Relaxed structures: GaAlPSb

Films of GaAlPSb with (11-20) faces were cut to different thicknesses. Each has the bulk's composition, and bare surfaces. Indices refer to the conventional cell of the ordered crystal (R3m). The in-plane lattice was held at the bulk's, and all atoms relaxed.

GaAlPSb (R3m), relaxed in PBEsol (VASP):
{"group": "R3m", "cell": {"a": 4.086, "c": 20.431}, "sites": [["Al", "3a", 0, 0, 0.5649], ["Ga", "3a", 0, 0, 0.4428], ["P", "3a", 0, 0, 0.9336], ["Sb", "3a", 0, 0, 0.0586]]}

The (11-20) surface of GaAlPSb (R3m), 4.1 Å film, relaxed in PBEsol (VASP):
8
Lattice="7.2074 -0.0003 0 -2.3164 6.6877 0 0 0 15.0431" pbc="T T F"
Sb -0.053 3.787 5.951
P 4.834 2.83 6.333
Ga 0.298 6.043 7.245
Al 4.702 0.715 7.277
Ga 1.457 2.699 7.798
Al 3.544 4.058 7.766
P 3.676 6.174 8.71
Sb 1.105 0.443 9.092

The (11-20) surface of GaAlPSb (R3m), 6.1 Å film, relaxed in PBEsol (VASP):
12
Lattice="7.2074 -0.0003 0 -2.3164 6.6877 0 0 0 17.0862" pbc="T T F"
Sb -0.074 3.425 6.157
P 4.624 2.963 6.442
Ga 0.381 5.904 6.774
Al 4.674 0.72 7.033
Sb 1.244 0.652 8.543
Ga 1.273 3.439 8.543
Al 3.79 3.737 8.543
P 3.827 6.271 8.543
Al 4.674 0.72 10.054
Ga 0.381 5.904 10.312
P 4.624 2.963 10.644
Sb -0.074 3.425 10.929

The (11-20) surface of GaAlPSb (R3m), 8.2 Å film, relaxed in PBEsol (VASP):
16
Lattice="7.2074 -0.0003 0 -2.3164 6.6877 0 0 0 19.1292" pbc="T T F"
Sb -0.069 3.481 6.01
P 4.674 2.936 6.466
Ga 0.347 5.876 6.884
Al 4.613 0.731 7.193
Ga 1.333 3.185 8.292
Al 3.767 3.78 8.485
Sb 1.184 0.518 8.613
P 3.715 6.243 8.654
P 4.873 2.899 10.476
Sb 0.026 3.862 10.517
Al 4.925 0.436 10.645
Ga 0.175 6.529 10.837
Al 3.455 4.075 11.936
Ga 1.505 2.532 12.245
P 3.516 6.28 12.663
Sb 1.089 0.137 13.12
